CaYAgZn (F-43m)

CaYAgZn was modelled from CaYAgIn (F-43m) by replacing In by Zn.

Method
The geometry is from r2SCAN (500 eV cutoff) under symmetry constraints. Values from PBEsol follow a separate relaxation.

Computing times, on virtual CPUs of a shared AMD EPYC server
Method | k-points | One run
r2SCAN | 9×9×9 | 28 s on 1 CPU
PBEsol | 9×9×9 | 18 s on 1 CPU
r2SCAN+rVV10 | 9×9×9 | 13 s on 1 CPU
HSE06 | 7×7×7 | 27 s on 4 CPUs
One run is the wall time to compute the 4-atom cell from scratch, at fixed geometry with those k-points, plus any analysis of its bands, orbitals and charges, which differs between methods.

The plasma energy is the unscreened one, from the bands' slopes on the Fermi surface, which was sampled on a fine grid of its own, and not on the k-mesh. It is not the plasmon's energy, which is shifted by transitions between bands. Among metals that have been measured, Drude fits to optical data mostly come within 10% of such values for simple and noble metals. They are up to about 40% lower for transition metals and their compounds, and lower still for strongly correlated ones. The resistivity is only the part that phonons cause in a perfect, ordered crystal, by the Boltzmann equation with harmonic phonons and no thermal expansion. In tests, half of 74 compounds measured 1.1 to 2 times r2SCAN's value, or 1.2 to 2.1 times PBEsol's, in part from their defects. A quarter measured more, carbides often several times as much, and a few about a third less than was computed.

Structure
The crystal is cubic (F-43m). Its primitive cell in extended XYZ format, in Å:
4
Lattice="0 3.6177 3.6177 3.6177 0 3.6177 3.6177 3.6177 0" pbc="T T T"
Ca 0 0 0
Y 3.618 3.618 3.618
Ag 5.426 5.426 5.426
Zn 1.809 1.809 1.809

Stability
At 0 K, r2SCAN finds no imaginary vibration in a supercell of 32 atoms.

Properties
Property | r2SCAN | PBEsol
Formation energy (eV/atom) | −0.299 | −0.287
Volume per atom (Å³) | 23.67 | 22.86
Resistivity from phonons at 300 K (mean over directions), in μΩ cm | 21.0 | 21.3
Drude plasma energy (mean over directions), in eV | 4.89 | 4.55

It has no band gap in r2SCAN. It has none in HSE06 either.